Relaxed structures: PtTe

In PtTe, one Pt atom in 14 was replaced by P, Nb or Ru. All runs used one cell of 28 atoms, in which the atoms and the lattice relaxed.

P substituting for Pt in PtTe (R-3m), 1 in 14, relaxed in r2SCAN+rVV10:
{"group": "R3", "cell": {"a": 10.501, "c": 19.998}, "sites": [["P", "3a", 0, 0, 0.1514], ["Pt", "3a", 0, 0, 0.8674], ["Pt", "9b", 0.0484, 0.8104, 0.5358], ["Pt", "9b", 0.0495, 0.8084, 0.7956], ["Pt", "9b", 0.1412, 0.4257, 0.1295], ["Pt", "9b", 0.1494, 0.4377, 0.869], ["Te", "3a", 0, 0, 0.4027], ["Te", "3a", 0, 0, 0.5973], ["Te", "9b", 0.0442, 0.8007, 0.2696], ["Te", "9b", 0.0493, 0.8049, 0.0641], ["Te", "9b", 0.1398, 0.4289, 0.5954], ["Te", "9b", 0.1444, 0.4291, 0.4013]]}

P substituting for Pt in PtTe (R-3m), 1 in 14, relaxed in rVV10:
{"group": "R3", "cell": {"a": 10.715, "c": 20.492}, "sites": [["P", "3a", 0, 0, 0.1552], ["Pt", "3a", 0, 0, 0.8674], ["Pt", "9b", 0.0484, 0.8078, 0.7953], ["Pt", "9b", 0.049, 0.8109, 0.5359], ["Pt", "9b", 0.1414, 0.4253, 0.1294], ["Pt", "9b", 0.1501, 0.4378, 0.8689], ["Te", "3a", 0, 0, 0.4026], ["Te", "3a", 0, 0, 0.5976], ["Te", "9b", 0.0445, 0.8001, 0.2699], ["Te", "9b", 0.0496, 0.8031, 0.0628], ["Te", "9b", 0.1396, 0.4292, 0.5958], ["Te", "9b", 0.1434, 0.4291, 0.4012]]}

Nb substituting for Pt in PtTe (R-3m), 1 in 14, relaxed in r2SCAN+rVV10:
{"group": "R3", "cell": {"a": 10.528, "c": 20.279}, "sites": [["Nb", "3a", 0, 0, 0.1553], ["Pt", "3a", 0, 0, 0.8691], ["Pt", "9b", 0.0475, 0.8094, 0.5344], ["Pt", "9b", 0.0487, 0.8104, 0.7957], ["Pt", "9b", 0.1354, 0.4198, 0.8686], ["Pt", "9b", 0.1427, 0.4295, 0.1286], ["Te", "3a", 0, 0, 0.4003], ["Te", "3a", 0, 0, 0.5951], ["Te", "9b", 0.0469, 0.8159, 0.0683], ["Te", "9b", 0.0483, 0.8081, 0.2629], ["Te", "9b", 0.1446, 0.4288, 0.4021], ["Te", "9b", 0.1539, 0.4301, 0.5996]]}

Nb substituting for Pt in PtTe (R-3m), 1 in 14, relaxed in rVV10:
{"group": "R3", "cell": {"a": 10.74, "c": 20.682}, "sites": [["Nb", "3a", 0, 0, 0.1558], ["Pt", "3a", 0, 0, 0.8694], ["Pt", "9b", 0.0473, 0.8091, 0.5347], ["Pt", "9b", 0.0489, 0.8105, 0.7954], ["Pt", "9b", 0.1361, 0.4207, 0.8682], ["Pt", "9b", 0.1424, 0.4296, 0.1284], ["Te", "3a", 0, 0, 0.3998], ["Te", "3a", 0, 0, 0.5957], ["Te", "9b", 0.0467, 0.8171, 0.0685], ["Te", "9b", 0.0484, 0.8083, 0.2636], ["Te", "9b", 0.1449, 0.4288, 0.4012], ["Te", "9b", 0.1536, 0.4301, 0.6]]}

Ru substituting for Pt in PtTe (R-3m), 1 in 14, relaxed in r2SCAN+rVV10:
{"group": "R3", "cell": {"a": 10.481, "c": 20.2}, "sites": [["Pt", "3a", 0, 0, 0.8704], ["Pt", "9b", 0.0463, 0.8081, 0.5357], ["Pt", "9b", 0.0488, 0.8107, 0.7962], ["Pt", "9b", 0.1352, 0.42, 0.8706], ["Pt", "9b", 0.1434, 0.4291, 0.1291], ["Ru", "3a", 0, 0, 0.1361], ["Te", "3a", 0, 0, 0.4009], ["Te", "3a", 0, 0, 0.5971], ["Te", "9b", 0.045, 0.8184, 0.0707], ["Te", "9b", 0.0467, 0.8117, 0.2617], ["Te", "9b", 0.1442, 0.4279, 0.4015], ["Te", "9b", 0.1494, 0.4291, 0.5996]]}

Ru substituting for Pt in PtTe (R-3m), 1 in 14, relaxed in rVV10:
{"group": "R3", "cell": {"a": 10.693, "c": 20.651}, "sites": [["Pt", "3a", 0, 0, 0.8708], ["Pt", "9b", 0.0462, 0.8081, 0.536], ["Pt", "9b", 0.0489, 0.8108, 0.7963], ["Pt", "9b", 0.1369, 0.4218, 0.8705], ["Pt", "9b", 0.1432, 0.4291, 0.1291], ["Ru", "3a", 0, 0, 0.1345], ["Te", "3a", 0, 0, 0.4007], ["Te", "3a", 0, 0, 0.5976], ["Te", "9b", 0.045, 0.818, 0.0703], ["Te", "9b", 0.047, 0.8114, 0.2626], ["Te", "9b", 0.1444, 0.428, 0.4011], ["Te", "9b", 0.1483, 0.4287, 0.5996]]}
